Relaxed structures: WSnS4

Biaxial strain was applied to WSnS4 in the (001) plane. Positive strain is tensile. Indices refer to the conventional cell of the ordered crystal (Imma). The atoms and the rest of the lattice relaxed, so that the only stress is the imposed one.

WSnS4 (Imma), unstable to distortion according to a learned potential, relaxed in PBEsol:
{"group": "Imma", "cell": {"a": 6.65, "b": 7.557, "c": 10.658}, "sites": [["S", "8h", 0, 0.0174, 0.2455], ["S", "8i", 0.2274, 0.25, 0.4714], ["Sn", "4a", 0, 0, 0], ["W", "4c", 0.25, 0.25, 0.25]]}

WSnS4 (Imma), -1% biaxial strain in the (001) plane, relaxed in PBEsol:
{"group": "Imma", "cell": {"a": 6.584, "b": 7.482, "c": 10.727}, "sites": [["S", "8h", 0, 0.0137, 0.2442], ["S", "8i", 0.2246, 0.25, 0.47], ["Sn", "4a", 0, 0, 0], ["W", "4c", 0.25, 0.25, 0.25]]}

WSnS4 (Imma), -2% biaxial strain in the (001) plane, relaxed in PBEsol:
{"group": "Imma", "cell": {"a": 6.517, "b": 7.406, "c": 10.803}, "sites": [["S", "8h", 0, 0.01, 0.2428], ["S", "8i", 0.2217, 0.25, 0.4684], ["Sn", "4a", 0, 0, 0], ["W", "4c", 0.25, 0.25, 0.25]]}

WSnS4 (Imma), -3% biaxial strain in the (001) plane, relaxed in PBEsol:
{"group": "Imma", "cell": {"a": 6.451, "b": 7.33, "c": 10.89}, "sites": [["S", "8h", 0, 0.0061, 0.2412], ["S", "8i", 0.2184, 0.25, 0.4667], ["Sn", "4a", 0, 0, 0], ["W", "4c", 0.25, 0.25, 0.25]]}

WSnS4 (Imma), -3% biaxial strain in the (001) plane, other dimensions held, relaxed in PBEsol:
{"group": "Imma", "cell": {"a": 6.451, "b": 7.33, "c": 10.658}, "sites": [["S", "8h", 0, 0.006, 0.2445], ["S", "8i", 0.2194, 0.25, 0.4713], ["Sn", "4a", 0, 0, 0], ["W", "4c", 0.25, 0.25, 0.25]]}
